Computed properties of SrPbMgH6 (P3m1)

SrPbMgH6 was built from Ba2MgH6 (P-3m1) by replacing 50% of the Ba by Sr in an ordered pattern, then replacing Ba by Pb.

Structure relaxed by HSE06 in the program VASP. Also run on that structure: RPA@r2SCAN (VASP). Relaxed separately: r2SCAN (VASP).

Computing times, on virtual CPUs of a shared Intel Xeon server
Method | k-points | One run
HSE06 (VASP) | 3×3×3 | 2.4 min on 1 CPU
r2SCAN (VASP) | 6×6×6 | 84 s on 1 CPU
LAK (VASP) | 6×6×6 | 2.4 min on 1 CPU
HSEsol (VASP) | 4×4×4 | 2.3 min on 8 CPUs
RPA@r2SCAN (VASP) | n/a | 30 min on 16 CPUs
HSE06+BSE (VASP) | 5×5×6 | 5.4 min on 16 CPUs
One run is the wall time to compute the 9-atom cell from scratch, at fixed geometry with those k-points, plus any analysis of its bands, orbitals and charges, which differs between methods. Semilocal runs correct the energies, forces and stresses of HSE06 (VASP) and HSEsol (VASP) for a coarse k-mesh, and a single run's time leaves them out. The time of a method with +BSE in its name includes its semilocal bands and screening, but not the run whose gap it borrows. The RPA's time for a cell covers about twenty starts of its program, on the primitive cell and several k-meshes, which count as one run.

Spin-orbit coupling is left out of the properties listed below, though the crystal holds Pb. The RPA's numerical error is about 5 meV per atom in a crystal with a clear gap and 15 in one without, or at times three times that, so it doesn't resolve smaller differences. The HSE06 k-mesh is coarse, which can put its gap about 0.1 eV off.

Method | Band gap (eV) | Formation energy (eV/atom) | Volume per atom (Å³) | Bulk modulus (GPa)
HSE06 | 2.22 | −0.093 | 12.41 | 32
r2SCAN | 1.93 | −0.147 | 12.44 | 33
RPA@r2SCAN | n/a | −0.110 | n/a | n/a

In HSE06 the gap is indirect. LDA in the program ABINIT disagrees on the band gap, giving 0.88 eV. PBEsol in the program VASP disagrees on the band gap, giving 1.03 eV. Excitons were added by the Bethe-Salpeter equation (HSE06+BSE, in VASP), on r2SCAN bands moved rigidly to the gap of HSE06. The equation's k-mesh and limited bands can put its refractive index 5% off, or 10% near the absorption edge. HSE06's gap is often 1 to 3 eV too narrow in a wide-gap crystal, and about 1 eV in a thin film, which puts the excitons too low by as much, and an index up to 15% too high. In HSE06+BSE, the mean refractive index at 589 nm is 3.10.

At 0 K, PBEsol in the program VASP finds it unstable, with imaginary vibration at the zone centre (down to 192i cm⁻¹), though N12 in the program VASP finds no imaginary vibration at the zone centre.

{"space_group": "P3m1 (No. 156)", "abc_angstrom": [5.56, 5.56, 4.173], "angles": [90, 90, 120], "sites": [["H", "3d", 0.1791, 0.3582, 0.7808], ["H", "3d", 0.3433, 0.1716, 0.2732], ["Mg", "1a", 0, 0, 0.9636], ["Sr", "1b", 0.3333, 0.6667, 0.2556], ["Pb", "1c", 0.6667, 0.3333, 0.6186]]}